Cubic CoCuBi from first principles

CoCuBi was modelled from CoNiAs (P-62m) by relaxing it anew from a structure of space group F-43m, then replacing Ni by Cu, then replacing As by Bi.

Method
Structure relaxed by r2SCAN in the program VASP. Also run on that structure: the hybrid HSE06 (VASP). Relaxed separately: PBEsol (VASP).

Computing times, on virtual CPUs of a shared Intel Xeon server
Method | k-points | One run
r2SCAN (VASP) | 13×13×13 | not given
r2SCAN (GPAW) | 13×13×13 | 2.7 min on 8 CPUs
PBEsol (VASP) | 13×13×13 | not given
r2SCAN+rVV10 (VASP) | 13×13×13 | not given
HSE06 (VASP) | 10×10×10 | not given
HSEsol (VASP) | 10×10×10 | not given
RPA@PBEsol (VASP) | n/a | not given
PBEsol+DMFT (w2dynamics) | 16×16×16 | not given
One run is the wall time to compute the 3-atom cell from scratch, at fixed geometry with those k-points, plus any analysis of its bands, orbitals and charges, which differs between methods. HSE06 (VASP) takes its exact exchange from every second k-point along each axis. HSEsol (VASP) takes its exact exchange from every second k-point along each axis. The RPA's time for a cell covers about twenty starts of its program, on the primitive cell and several k-meshes, which count as one run. DMFT's k-points and times are for primitive cells, which can have fewer atoms, and one run covers its bands and all the iterations of its loop.

A machine-learned potential finds that this structure, once disturbed, distorts and gains at least 304 meV per atom. The last r2SCAN run on this cell left a stress of 3.1 GPa, so it isn't at rest in the electronic state that this run found. That state may be a false one, with values that are far off. r2SCAN tends to overstate a metal's moments. HSE06 tends to make a metal's bands too wide and its moments too large, so a GGA is often nearer to measurement. The density of states is a broadened average over interpolated bands, and can be 20% or more from the value at the Fermi level itself. Bulk CoCuBi was computed with parallel spins. At its relaxed geometry under PBEsol, the lower of two antiparallel starts ends within 15 meV per magnetic atom, so the true order is left open. That test may not hold for r2SCAN, which finds much larger moments.

Structure
The crystal is cubic (F-43m). Its primitive cell in POSCAR format:
CoCuBi
1.0
0 3.0976 3.0976
3.0976 0 3.0976
3.0976 3.0976 0
Co Cu Bi
1 1 1
Direct
0 0 0
0.5 0.5 0.5
0.75 0.75 0.75

Properties
Formation energy (eV/atom): r2SCAN gives 0.687, PBEsol gives 0.625
Spin moment per atom (μB): r2SCAN gives 0.57, HSE06 gives 0.67, PBEsol gives 0.26
Volume per atom (Å³): r2SCAN gives 19.81, PBEsol gives 18.07
Density of states at E_F (states/eV per atom): r2SCAN gives 1.15, HSE06 gives 0.33, PBEsol gives 0.91

It has no band gap in r2SCAN, and the states at the Fermi level are mainly Co d. It has none in HSE06 or HSEsol either. In GPAW, r2SCAN gives a spin moment per atom of 0.65 μB and a density of states at E_F of 0.68 states/eV per atom. LDA in the program GPAW disagrees on the spin moment per atom, giving 0.00 μB. Dynamical mean-field theory (PBEsol+DMFT in w2dynamics; U = 7.3 eV and J = 0.88 eV on Co d) describes the paramagnet at 600 K. Such results depend on U and J. The paramagnet is a metal whose quasiparticles are damped, so its mass enhancement is rough. It has a mass enhancement of 3.9 and unscreened d moments of up to 1.2 μB.

Stability
At 0 K, r2SCAN finds almost no stiffness against one strain. In r2SCAN it is unstable against its elements. The RPA's numerical error is about 5 meV per atom in a crystal with a clear gap and 15 in one without (40 in a magnetic metal), or at times three times that, so it doesn't resolve smaller differences. Its formation energies count from magnetic elements whose own energies can be 0.1 to 0.2 eV per atom off. In RPA@PBEsol (VASP), at the r2SCAN geometry and so with some strain energy, this crystal's formation energy from the elements is 0.546 eV/atom.